Relaxed structures: CaMgTi4O10

A uniaxial stress strained CaMgTi4O10 along [001]. Positive strain is tensile. Indices refer to the conventional cell of the ordered crystal (Amm2). The atoms and the rest of the lattice relaxed, so that the only stress is the imposed one.

CaMgTi4O10 (Amm2), unstable to distortion according to a learned potential, relaxed in HSE06:
{"group": "Amm2", "cell": {"a": 11.424, "b": 3.722, "c": 10.469}, "sites": [["Ca", "2b", 0.5, 0, 0.0974], ["Mg", "2a", 0, 0, 0.904], ["O", "2a", 0, 0, 0.3035], ["O", "2b", 0.5, 0, 0.7184], ["O", "4c", 0.1174, 0, 0.0474], ["O", "4c", 0.1692, 0, 0.7596], ["O", "4c", 0.3205, 0, 0.2351], ["O", "4c", 0.3637, 0, 0.9495], ["Ti", "4c", 0.1471, 0, 0.2033], ["Ti", "4c", 0.3424, 0, 0.7935]]}

CaMgTi4O10 (Amm2), unstable to distortion according to a learned potential, relaxed in r2SCAN+D3(BJ):
{"group": "Amm2", "cell": {"a": 11.396, "b": 3.719, "c": 10.361}, "sites": [["Ca", "2b", 0.5, 0, 0.1006], ["Mg", "2a", 0, 0, 0.899], ["O", "2a", 0, 0, 0.3011], ["O", "2b", 0.5, 0, 0.7222], ["O", "4c", 0.1181, 0, 0.0421], ["O", "4c", 0.1678, 0, 0.7587], ["O", "4c", 0.3209, 0, 0.2363], ["O", "4c", 0.3611, 0, 0.9549], ["Ti", "4c", 0.1473, 0, 0.2008], ["Ti", "4c", 0.3414, 0, 0.7958]]}

CaMgTi4O10 (Amm2), -1% uniaxial strain along [001], relaxed in HSE06:
{"group": "Amm2", "cell": {"a": 11.445, "b": 3.729, "c": 10.368}, "sites": [["Ca", "2b", 0.5, 0, 0.0987], ["Mg", "2a", 0, 0, 0.902], ["O", "2a", 0, 0, 0.3026], ["O", "2b", 0.5, 0, 0.7197], ["O", "4c", 0.1175, 0, 0.0456], ["O", "4c", 0.169, 0, 0.7589], ["O", "4c", 0.3203, 0, 0.2359], ["O", "4c", 0.3628, 0, 0.9514], ["Ti", "4c", 0.1473, 0, 0.2028], ["Ti", "4c", 0.3419, 0, 0.7939]]}

CaMgTi4O10 (Amm2), -1% uniaxial strain along [001], relaxed in PBEsol:
{"group": "Amm2", "cell": {"a": 11.404, "b": 3.731, "c": 10.324}, "sites": [["Ca", "2b", 0.5, 0, 0.1002], ["Mg", "2a", 0, 0, 0.8994], ["O", "2a", 0, 0, 0.3017], ["O", "2b", 0.5, 0, 0.72], ["O", "4c", 0.1183, 0, 0.0432], ["O", "4c", 0.1683, 0, 0.759], ["O", "4c", 0.3212, 0, 0.2362], ["O", "4c", 0.362, 0, 0.9541], ["Ti", "4c", 0.1478, 0, 0.2024], ["Ti", "4c", 0.3417, 0, 0.7944]]}

CaMgTi4O10 (Amm2), -1% uniaxial strain along [001], relaxed in r2SCAN:
{"group": "Amm2", "cell": {"a": 11.449, "b": 3.738, "c": 10.327}, "sites": [["Ca", "2b", 0.5, 0, 0.1006], ["Mg", "2a", 0, 0, 0.899], ["O", "2a", 0, 0, 0.3014], ["O", "2b", 0.5, 0, 0.7217], ["O", "4c", 0.1179, 0, 0.0425], ["O", "4c", 0.1681, 0, 0.7585], ["O", "4c", 0.3207, 0, 0.2365], ["O", "4c", 0.3613, 0, 0.9545], ["Ti", "4c", 0.1474, 0, 0.2016], ["Ti", "4c", 0.3413, 0, 0.795]]}

CaMgTi4O10 (Amm2), -1% uniaxial strain along [001], relaxed in r2SCAN+D3(BJ):
{"group": "Amm2", "cell": {"a": 11.415, "b": 3.728, "c": 10.258}, "sites": [["Ca", "2b", 0.5, 0, 0.102], ["Mg", "2a", 0, 0, 0.8968], ["O", "2a", 0, 0, 0.3001], ["O", "2b", 0.5, 0, 0.7235], ["O", "4c", 0.1183, 0, 0.0401], ["O", "4c", 0.1678, 0, 0.7576], ["O", "4c", 0.3208, 0, 0.2375], ["O", "4c", 0.3601, 0, 0.957], ["Ti", "4c", 0.1476, 0, 0.2002], ["Ti", "4c", 0.3409, 0, 0.7964]]}

CaMgTi4O10 (Amm2), -0.5% uniaxial strain along [001], relaxed in HSE06:
{"group": "Amm2", "cell": {"a": 11.435, "b": 3.725, "c": 10.42}, "sites": [["Ca", "2b", 0.5, 0, 0.098], ["Mg", "2a", 0, 0, 0.903], ["O", "2a", 0, 0, 0.303], ["O", "2b", 0.5, 0, 0.719], ["O", "4c", 0.1174, 0, 0.0466], ["O", "4c", 0.1691, 0, 0.7594], ["O", "4c", 0.3204, 0, 0.2354], ["O", "4c", 0.3633, 0, 0.9504], ["Ti", "4c", 0.1472, 0, 0.2031], ["Ti", "4c", 0.3422, 0, 0.7936]]}

CaMgTi4O10 (Amm2), -0.5% uniaxial strain along [001], relaxed in PBEsol:
{"group": "Amm2", "cell": {"a": 11.393, "b": 3.727, "c": 10.377}, "sites": [["Ca", "2b", 0.5, 0, 0.0995], ["Mg", "2a", 0, 0, 0.9004], ["O", "2a", 0, 0, 0.3022], ["O", "2b", 0.5, 0, 0.7193], ["O", "4c", 0.1182, 0, 0.0442], ["O", "4c", 0.1684, 0, 0.7595], ["O", "4c", 0.3213, 0, 0.2357], ["O", "4c", 0.3625, 0, 0.9531], ["Ti", "4c", 0.1477, 0, 0.2026], ["Ti", "4c", 0.3419, 0, 0.7942]]}

CaMgTi4O10 (Amm2), -0.5% uniaxial strain along [001], relaxed in r2SCAN:
{"group": "Amm2", "cell": {"a": 11.44, "b": 3.733, "c": 10.38}, "sites": [["Ca", "2b", 0.5, 0, 0.0999], ["Mg", "2a", 0, 0, 0.9], ["O", "2a", 0, 0, 0.3019], ["O", "2b", 0.5, 0, 0.721], ["O", "4c", 0.1178, 0, 0.0435], ["O", "4c", 0.1682, 0, 0.759], ["O", "4c", 0.3208, 0, 0.236], ["O", "4c", 0.3618, 0, 0.9535], ["Ti", "4c", 0.1473, 0, 0.2019], ["Ti", "4c", 0.3416, 0, 0.7948]]}

CaMgTi4O10 (Amm2), -0.5% uniaxial strain along [001], relaxed in r2SCAN+D3(BJ):
{"group": "Amm2", "cell": {"a": 11.405, "b": 3.724, "c": 10.31}, "sites": [["Ca", "2b", 0.5, 0, 0.1013], ["Mg", "2a", 0, 0, 0.8979], ["O", "2a", 0, 0, 0.3006], ["O", "2b", 0.5, 0, 0.7228], ["O", "4c", 0.1182, 0, 0.0411], ["O", "4c", 0.1678, 0, 0.7582], ["O", "4c", 0.3208, 0, 0.2369], ["O", "4c", 0.3606, 0, 0.956], ["Ti", "4c", 0.1475, 0, 0.2005], ["Ti", "4c", 0.3411, 0, 0.7961]]}

CaMgTi4O10 (Amm2), +0.5% uniaxial strain along [001], relaxed in HSE06:
{"group": "Amm2", "cell": {"a": 11.416, "b": 3.717, "c": 10.525}, "sites": [["Ca", "2b", 0.5, 0, 0.0966], ["Mg", "2a", 0, 0, 0.9051], ["O", "2a", 0, 0, 0.304], ["O", "2b", 0.5, 0, 0.7177], ["O", "4c", 0.1172, 0, 0.0485], ["O", "4c", 0.1693, 0, 0.7601], ["O", "4c", 0.3206, 0, 0.2345], ["O", "4c", 0.3643, 0, 0.9484], ["Ti", "4c", 0.147, 0, 0.2037], ["Ti", "4c", 0.3427, 0, 0.7931]]}

CaMgTi4O10 (Amm2), +0.5% uniaxial strain along [001], relaxed in PBEsol:
{"group": "Amm2", "cell": {"a": 11.372, "b": 3.719, "c": 10.481}, "sites": [["Ca", "2b", 0.5, 0, 0.0981], ["Mg", "2a", 0, 0, 0.9024], ["O", "2a", 0, 0, 0.3032], ["O", "2b", 0.5, 0, 0.718], ["O", "4c", 0.118, 0, 0.0461], ["O", "4c", 0.1685, 0, 0.7604], ["O", "4c", 0.3214, 0, 0.2347], ["O", "4c", 0.3635, 0, 0.951], ["Ti", "4c", 0.1475, 0, 0.2032], ["Ti", "4c", 0.3424, 0, 0.7937]]}

CaMgTi4O10 (Amm2), +0.5% uniaxial strain along [001], relaxed in r2SCAN:
{"group": "Amm2", "cell": {"a": 11.421, "b": 3.725, "c": 10.484}, "sites": [["Ca", "2b", 0.5, 0, 0.0985], ["Mg", "2a", 0, 0, 0.9021], ["O", "2a", 0, 0, 0.3029], ["O", "2b", 0.5, 0, 0.7196], ["O", "4c", 0.1177, 0, 0.0454], ["O", "4c", 0.1683, 0, 0.76], ["O", "4c", 0.3209, 0, 0.2349], ["O", "4c", 0.3629, 0, 0.9514], ["Ti", "4c", 0.1471, 0, 0.2025], ["Ti", "4c", 0.3421, 0, 0.7943]]}

CaMgTi4O10 (Amm2), +0.5% uniaxial strain along [001], relaxed in r2SCAN+D3(BJ):
{"group": "Amm2", "cell": {"a": 11.386, "b": 3.715, "c": 10.413}, "sites": [["Ca", "2b", 0.5, 0, 0.0999], ["Mg", "2a", 0, 0, 0.9], ["O", "2a", 0, 0, 0.3016], ["O", "2b", 0.5, 0, 0.7215], ["O", "4c", 0.1181, 0, 0.0431], ["O", "4c", 0.1679, 0, 0.7592], ["O", "4c", 0.321, 0, 0.2357], ["O", "4c", 0.3617, 0, 0.9539], ["Ti", "4c", 0.1472, 0, 0.2011], ["Ti", "4c", 0.3416, 0, 0.7956]]}

CaMgTi4O10 (Amm2), +1% uniaxial strain along [001], relaxed in HSE06:
{"group": "Amm2", "cell": {"a": 11.409, "b": 3.713, "c": 10.577}, "sites": [["Ca", "2b", 0.5, 0, 0.0958], ["Mg", "2a", 0, 0, 0.9062], ["O", "2a", 0, 0, 0.3046], ["O", "2b", 0.5, 0, 0.717], ["O", "4c", 0.1171, 0, 0.0496], ["O", "4c", 0.1693, 0, 0.7606], ["O", "4c", 0.3207, 0, 0.2339], ["O", "4c", 0.3648, 0, 0.9473], ["Ti", "4c", 0.1468, 0, 0.2041], ["Ti", "4c", 0.343, 0, 0.7928]]}

CaMgTi4O10 (Amm2), +1% uniaxial strain along [001], relaxed in PBEsol:
{"group": "Amm2", "cell": {"a": 11.362, "b": 3.715, "c": 10.533}, "sites": [["Ca", "2b", 0.5, 0, 0.0974], ["Mg", "2a", 0, 0, 0.9035], ["O", "2a", 0, 0, 0.3038], ["O", "2b", 0.5, 0, 0.7173], ["O", "4c", 0.1179, 0, 0.0471], ["O", "4c", 0.1685, 0, 0.7608], ["O", "4c", 0.3215, 0, 0.2342], ["O", "4c", 0.364, 0, 0.95], ["Ti", "4c", 0.1473, 0, 0.2035], ["Ti", "4c", 0.3427, 0, 0.7934]]}

CaMgTi4O10 (Amm2), +1% uniaxial strain along [001], relaxed in r2SCAN:
{"group": "Amm2", "cell": {"a": 11.412, "b": 3.721, "c": 10.536}, "sites": [["Ca", "2b", 0.5, 0, 0.0978], ["Mg", "2a", 0, 0, 0.9032], ["O", "2a", 0, 0, 0.3034], ["O", "2b", 0.5, 0, 0.719], ["O", "4c", 0.1176, 0, 0.0464], ["O", "4c", 0.1683, 0, 0.7604], ["O", "4c", 0.321, 0, 0.2344], ["O", "4c", 0.3634, 0, 0.9504], ["Ti", "4c", 0.147, 0, 0.2028], ["Ti", "4c", 0.3424, 0, 0.794]]}

CaMgTi4O10 (Amm2), +1% uniaxial strain along [001], relaxed in r2SCAN+D3(BJ):
{"group": "Amm2", "cell": {"a": 11.377, "b": 3.711, "c": 10.465}, "sites": [["Ca", "2b", 0.5, 0, 0.0991], ["Mg", "2a", 0, 0, 0.901], ["O", "2a", 0, 0, 0.3021], ["O", "2b", 0.5, 0, 0.7208], ["O", "4c", 0.118, 0, 0.044], ["O", "4c", 0.1679, 0, 0.7597], ["O", "4c", 0.3211, 0, 0.2352], ["O", "4c", 0.3622, 0, 0.9529], ["Ti", "4c", 0.1471, 0, 0.2014], ["Ti", "4c", 0.3419, 0, 0.7953]]}

CaMgTi4O10 (Amm2), +1% uniaxial strain along [001], other dimensions held, relaxed in HSE06:
{"group": "Amm2", "cell": {"a": 11.426, "b": 3.721, "c": 10.577}, "sites": [["Ca", "2b", 0.5, 0, 0.0956], ["Mg", "2a", 0, 0, 0.9066], ["O", "2a", 0, 0, 0.3049], ["O", "2b", 0.5, 0, 0.7165], ["O", "4c", 0.117, 0, 0.05], ["O", "4c", 0.1695, 0, 0.7606], ["O", "4c", 0.3206, 0, 0.234], ["O", "4c", 0.365, 0, 0.9468], ["Ti", "4c", 0.1469, 0, 0.2045], ["Ti", "4c", 0.343, 0, 0.7924]]}

CaMgTi4O10 (Amm2), +1% uniaxial strain along [001], other dimensions held, relaxed in PBEsol:
{"group": "Amm2", "cell": {"a": 11.383, "b": 3.723, "c": 10.533}, "sites": [["Ca", "2b", 0.5, 0, 0.0972], ["Mg", "2a", 0, 0, 0.9039], ["O", "2a", 0, 0, 0.3041], ["O", "2b", 0.5, 0, 0.7168], ["O", "4c", 0.1178, 0, 0.0476], ["O", "4c", 0.1687, 0, 0.7608], ["O", "4c", 0.3214, 0, 0.2342], ["O", "4c", 0.3643, 0, 0.9495], ["Ti", "4c", 0.1474, 0, 0.204], ["Ti", "4c", 0.3427, 0, 0.7929]]}

CaMgTi4O10 (Amm2), +1% uniaxial strain along [001], other dimensions held, relaxed in r2SCAN:
{"group": "Amm2", "cell": {"a": 11.431, "b": 3.729, "c": 10.536}, "sites": [["Ca", "2b", 0.5, 0, 0.0976], ["Mg", "2a", 0, 0, 0.9035], ["O", "2a", 0, 0, 0.3037], ["O", "2b", 0.5, 0, 0.7185], ["O", "4c", 0.1175, 0, 0.0469], ["O", "4c", 0.1685, 0, 0.7604], ["O", "4c", 0.3209, 0, 0.2344], ["O", "4c", 0.3636, 0, 0.9499], ["Ti", "4c", 0.147, 0, 0.2032], ["Ti", "4c", 0.3424, 0, 0.7935]]}

CaMgTi4O10 (Amm2), +1% uniaxial strain along [001], other dimensions held, relaxed in r2SCAN+D3(BJ):
{"group": "Amm2", "cell": {"a": 11.395, "b": 3.719, "c": 10.465}, "sites": [["Ca", "2b", 0.5, 0, 0.0989], ["Mg", "2a", 0, 0, 0.9014], ["O", "2a", 0, 0, 0.3024], ["O", "2b", 0.5, 0, 0.7203], ["O", "4c", 0.1179, 0, 0.0445], ["O", "4c", 0.1681, 0, 0.7597], ["O", "4c", 0.321, 0, 0.2352], ["O", "4c", 0.3624, 0, 0.9524], ["Ti", "4c", 0.1471, 0, 0.2019], ["Ti", "4c", 0.3419, 0, 0.7948]]}
